Relaxed structures: Mo2V2S5Se3

In Mo2V2S5Se3, one V atom in 4 (next to 1 S and 5 Se) was replaced by Nb or Sb. All runs used one cell of 24 atoms, in which the atoms and the lattice relaxed.

Mo2V2S5Se3 (Pm), relaxed in r2SCAN+rVV10:
{"group": "Pm", "cell": {"a": 5.594, "b": 3.224, "c": 12.345, "beta": 90.19}, "sites": [["Mo", "1a", 0.1744, 0, 0.2462], ["Mo", "1b", 0.3375, 0.5, 0.7516], ["S", "1a", 0.1622, 0, 0.6305], ["S", "1a", 0.1644, 0, 0.873], ["S", "1b", 0.3354, 0.5, 0.1236], ["S", "1b", 0.6754, 0.5, 0.6322], ["S", "1b", 0.6768, 0.5, 0.8709], ["Se", "1a", 0.825, 0, 0.1165], ["Se", "1a", 0.8254, 0, 0.3747], ["Se", "1b", 0.3372, 0.5, 0.3841], ["V", "1a", 0.8334, 0, 0.7515], ["V", "1b", 0.6527, 0.5, 0.2451]]}

Nb substituting for V (next to 1 S and 5 Se) in Mo2V2S5Se3 (Pm), 1 in 4, relaxed in r2SCAN+D3(BJ):
24
Lattice="0 -6.4753 0 -5.6202 -3.2377 0.0135 0.0309 3.2377 -12.3143" pbc="T T T"
S -3.768 -4.856 -10.858
Se -0.928 -3.19 -10.931
Se -0.928 -0.048 -10.931
S -3.72 -1.619 -10.735
Mo -4.632 -6.432 -9.269
Nb -1.939 -4.856 -9.29
Mo -4.632 -3.281 -9.269
V -1.878 -1.619 -9.288
Se -0.93 -3.187 -7.641
Se -3.712 -1.619 -7.614
Se -0.93 -0.051 -7.641
Se -3.751 -4.857 -7.503
S -4.699 -6.477 -4.535
S -1.816 -4.856 -4.525
S -4.699 -3.236 -4.535
S -1.818 -1.619 -4.521
Mo -3.717 -4.856 -3.052
V -0.929 -3.237 -3.06
V -0.929 -0.001 -3.06
Mo -3.716 -1.619 -3.05
S -4.69 -6.474 -1.56
S -1.812 -4.857 -1.594
S -4.69 -3.239 -1.56
S -1.81 -1.619 -1.589

Nb substituting for V (next to 1 S and 5 Se) in Mo2V2S5Se3 (Pm), 1 in 4, relaxed in rVV10:
24
Lattice="0 -6.5709 0 -5.7051 -3.2855 0.0177 0.0403 3.2855 -12.4264" pbc="T T T"
Se -0.941 -3.239 -11.054
Se -0.941 -0.046 -11.054
S -3.821 -4.928 -10.951
S -3.77 -1.643 -10.837
Mo -4.704 -6.531 -9.352
Nb -1.95 -4.928 -9.376
Mo -4.704 -3.326 -9.352
V -1.901 -1.643 -9.373
Se -0.941 -3.237 -7.689
Se -3.76 -1.643 -7.661
Se -0.941 -0.049 -7.689
Se -3.803 -4.928 -7.56
S -4.766 -6.573 -4.582
S -1.841 -4.928 -4.573
S -4.766 -3.283 -4.582
S -1.842 -1.643 -4.569
Mo -3.77 -4.928 -3.078
V -0.935 -3.285 -3.089
Mo -3.769 -1.643 -3.076
V -0.935 -0.001 -3.089
S -4.754 -6.569 -1.561
S -1.835 -4.928 -1.601
S -4.754 -3.287 -1.561
S -1.832 -1.643 -1.596

Nb substituting for V (next to 1 S and 5 Se) in Mo2V2S5Se3 (Pm), 1 in 4, relaxed in r2SCAN+rVV10:
24
Lattice="0 -6.4859 0 -5.6299 -3.243 0.0135 0.0309 3.243 -12.3955" pbc="T T T"
Se -0.929 -3.195 -10.993
Se -0.929 -0.048 -10.993
S -3.774 -4.864 -10.919
S -3.726 -1.621 -10.797
Nb -1.942 -4.864 -9.351
Mo -4.639 -6.443 -9.329
Mo -4.639 -3.286 -9.329
V -1.88 -1.621 -9.349
Se -0.931 -3.192 -7.7
Se -3.717 -1.621 -7.673
Se -0.931 -0.051 -7.7
Se -3.757 -4.864 -7.562
S -4.707 -6.488 -4.558
S -4.707 -3.241 -4.558
S -1.82 -4.864 -4.548
S -1.822 -1.621 -4.544
Mo -3.724 -4.864 -3.073
V -0.932 -3.242 -3.081
Mo -3.723 -1.621 -3.071
V -0.932 -0.001 -3.081
S -4.698 -6.485 -1.578
S -1.817 -4.864 -1.613
S -4.698 -3.244 -1.578
S -1.814 -1.621 -1.607

Sb substituting for V (next to 1 S and 5 Se) in Mo2V2S5Se3 (Pm), 1 in 4, spin-polarized, relaxed in r2SCAN+D3(BJ):
24
Lattice="0 -6.5213 0 -5.7507 -3.2606 0.0129 0.0301 3.2606 -12.3271" pbc="T T T"
Se -0.888 -3.107 -11.011
Se -0.888 -0.154 -11.011
S -3.909 -4.891 -10.807
S -3.811 -1.63 -10.713
Mo -4.776 -6.478 -9.263
Sb -1.832 -4.891 -9.314
Mo -4.776 -3.304 -9.263
V -1.912 -1.63 -9.277
Se -0.896 -3.128 -7.572
Se -3.805 -1.63 -7.629
Se -0.896 -0.133 -7.572
Se -3.903 -4.891 -7.537
S -4.817 -6.523 -4.539
S -1.884 -4.891 -4.527
S -4.817 -3.259 -4.539
S -1.885 -1.63 -4.526
Mo -3.822 -4.891 -3.066
V -0.968 -3.26 -3.071
Mo -3.819 -1.63 -3.064
V -0.968 -0.001 -3.071
S -4.808 -6.521 -1.584
S -1.882 -4.891 -1.618
S -4.808 -3.261 -1.584
S -1.878 -1.63 -1.613

Sb substituting for V (next to 1 S and 5 Se) in Mo2V2S5Se3 (Pm), 1 in 4, spin-polarized, relaxed in rVV10:
24
Lattice="0 -6.6296 0 -5.827 -3.3148 0.0156 0.0361 3.3148 -12.4139" pbc="T T T"
Se -0.895 -3.127 -11.128
Se -0.895 -0.187 -11.128
S -3.977 -4.972 -10.895
S -3.85 -1.657 -10.788
Sb -1.83 -4.972 -9.404
Mo -4.841 -6.59 -9.323
Mo -4.841 -3.355 -9.323
V -1.93 -1.657 -9.334
Se -3.849 -1.657 -7.653
Se -3.96 -4.972 -7.56
Se -0.907 -3.158 -7.591
Se -0.907 -0.157 -7.591
S -4.885 -6.633 -4.577
S -1.904 -4.972 -4.566
S -4.885 -3.311 -4.577
S -1.907 -1.657 -4.562
Mo -3.871 -4.972 -3.088
V -0.971 -3.314 -3.095
Mo -3.868 -1.657 -3.083
V -0.971 -0.001 -3.095
S -4.875 -6.628 -1.586
S -1.903 -4.972 -1.628
S -4.875 -3.317 -1.586
S -1.895 -1.657 -1.618

Sb substituting for V (next to 1 S and 5 Se) in Mo2V2S5Se3 (Pm), 1 in 4, spin-polarized, relaxed in r2SCAN+rVV10:
24
Lattice="0 -6.529 0 -5.7612 -3.2645 0.0128 0.0296 3.2645 -12.4096" pbc="T T T"
Se -0.889 -3.108 -11.076
Se -0.889 -0.156 -11.076
S -3.914 -4.897 -10.869
S -3.82 -1.632 -10.775
Sb -1.831 -4.897 -9.374
Mo -4.785 -6.484 -9.324
Mo -4.785 -3.31 -9.324
V -1.917 -1.632 -9.339
Se -3.814 -1.632 -7.689
Se -3.908 -4.897 -7.596
Se -0.897 -3.128 -7.63
Se -0.897 -0.136 -7.63
S -4.826 -6.531 -4.563
S -1.889 -4.897 -4.551
S -4.826 -3.263 -4.563
S -1.89 -1.632 -4.55
Mo -3.829 -4.897 -3.087
V -0.971 -3.264 -3.093
Mo -3.827 -1.632 -3.086
V -0.971 -0.001 -3.093
S -4.817 -6.529 -1.604
S -1.887 -4.897 -1.636
S -4.817 -3.265 -1.604
S -1.883 -1.632 -1.632
